Trigonal FeZn2Al3 from first principles

The starting structure is that of MoAl5 (R-3c), with Mo replaced by Fe, and the Al on one of its sites replaced by Zn.

VASP relaxed the atoms and the lattice in PBE, with PBE PAW potentials (Al, Fe_pv, Zn), a 520 eV cutoff, Gaussian smearing of 0.1 eV and 6×6×6 k-points along the computed cell's own vectors. The spins are collinear and spin–orbit coupling is left out, so no moment has an orbital part. An atom's moment is the part within a sphere round it, so the atoms' moments needn't add up to the cell's. In a test, such moments on V to Ni lay typically 0.2 to 0.4 μB from measured ordered moments. In a test, a search of spin orders like the one below ended with antiparallel spins for three in four known antiferromagnets, and with parallel ones for seven in eight ferromagnets.

Computing times, on virtual CPUs of a shared Intel Xeon server
Method | k-points | Work | Runs | Total CPU time
PBE (VASP) | 6×6×6 | 1 cell of 12 atoms, relaxed | 6 | 8.3 h
A total includes any relaxation, mostly from another method's geometry, and further runs for band edges, spin states, other properties or references, whose cells and meshes can differ.

The PBE formation energy is against the pure elements, each relaxed by the same method, and has no fitted corrections. In a test on known compounds, such values lay typically 0.05 eV per atom from measured enthalpies, and over 0.18 in one case of ten. It doesn't show whether the crystal is stable against other compounds.

The crystal is trigonal, R-3c (No. 167, hexagonal axes), with a = 4.902 Å, c = 24.556 Å. These and the sites are of the conventional cell, and the computed one has 12 atoms.

Element | Site | Position | Spin moment in PBE (μB)
Al | 18e | 0, 0.3532, 1/4 | −0.01
Fe | 6b | 0, 0, 0 | 0.67
Zn | 12c | 0, 0, 0.1701 | −0.02

Net spin moment of the 12-atom cell: PBE gives 0.99 μB
Formation energy: PBE gives −0.066 eV/atom
Volume: PBE gives 14.19 Å³ per atom

In PBE the state given has parallel spins, and no gap or one of under 0.1 eV. Its spins started with sizes of 3 μB on Fe. The crystal was first relaxed from a start with parallel spins, and two other patterns of signs were then tried at that geometry. The first state is the one given. The nearest other had antiparallel spins that cancel, and lay 14 meV per atom of Fe above it. An order that wasn't tried may lie lower. The relaxation kept the symmetry of the atoms and their starting spins. Any distortions of under 0.02 Å were then averaged out.